Relaxed structures: Ti5Mo3C2N2

In Ti5Mo3C2N2, every Mo atom was replaced by Cr or W. Each began in the structure of Ti5Mo3C2N2, and the atoms and the lattice relaxed within its symmetry.

Ti5Cr3C2N2 (C2), spin-polarized, relaxed in PBEsol (VASP):
{"group": "C2", "cell": {"a": 5.733, "b": 8.405, "c": 5.727, "beta": 92.5}, "sites": [["C", "2a", 0, 0.5083, 0], ["C", "2b", 0, 0.0027, 0.5], ["Cr", "2a", 0, 0.7368, 0], ["Cr", "4c", 0.2476, 0.9759, 0.7474], ["N", "4c", 0.245, 0.7509, 0.756], ["Ti", "2a", 0, 0.266, 0], ["Ti", "2b", 0, 0.2458, 0.5], ["Ti", "2b", 0, 0.7603, 0.5], ["Ti", "4c", 0.2427, 0.0133, 0.2401]]}

Ti5W3C2N2 (C2), relaxed in PBEsol (VASP):
{"group": "C2", "cell": {"a": 5.891, "b": 8.531, "c": 5.919, "beta": 90.84}, "sites": [["C", "2a", 0, 0.5047, 0], ["C", "2b", 0, 0.9994, 0.5], ["N", "4c", 0.2444, 0.2471, 0.2522], ["Ti", "2a", 0, 0.2633, 0], ["Ti", "2b", 0, 0.2405, 0.5], ["Ti", "2b", 0, 0.7554, 0.5], ["Ti", "4c", 0.2302, 0.0114, 0.2329], ["W", "2a", 0, 0.7475, 0], ["W", "4c", 0.2419, 0.4861, 0.2595]]}

Ti5Cr3C2N2 (C2), held on the lattice of Ti5Mo3C2N2, spin-polarized, relaxed in r2SCAN (VASP) (doubtful):
{"group": "C2", "cell": {"a": 5.89, "b": 8.69, "c": 5.954, "beta": 90.84}, "sites": [["C", "2a", 0, 0.5039, 0], ["C", "2b", 0, 0.0025, 0.5], ["Cr", "2a", 0, 0.732, 0], ["Cr", "4c", 0.2437, 0.4796, 0.2506], ["N", "4c", 0.2463, 0.7506, 0.7534], ["Ti", "2a", 0, 0.2658, 0], ["Ti", "2b", 0, 0.2368, 0.5], ["Ti", "2b", 0, 0.7657, 0.5], ["Ti", "4c", 0.2481, 0.0164, 0.2472]]}

Ti5Cr3C2N2 (C2), held on the lattice of Ti5Mo3C2N2, spin-polarized, relaxed in PBEsol (VASP):
{"group": "C2", "cell": {"a": 5.887, "b": 8.578, "c": 5.898, "beta": 90.71}, "sites": [["C", "2a", 0, 0.5067, 0], ["C", "2b", 0, 0.0028, 0.5], ["Cr", "2a", 0, 0.7311, 0], ["Cr", "4c", 0.2457, 0.9726, 0.7478], ["N", "4c", 0.2441, 0.7517, 0.7566], ["Ti", "2a", 0, 0.2683, 0], ["Ti", "2b", 0, 0.243, 0.5], ["Ti", "2b", 0, 0.7646, 0.5], ["Ti", "4c", 0.2473, 0.0175, 0.244]]}
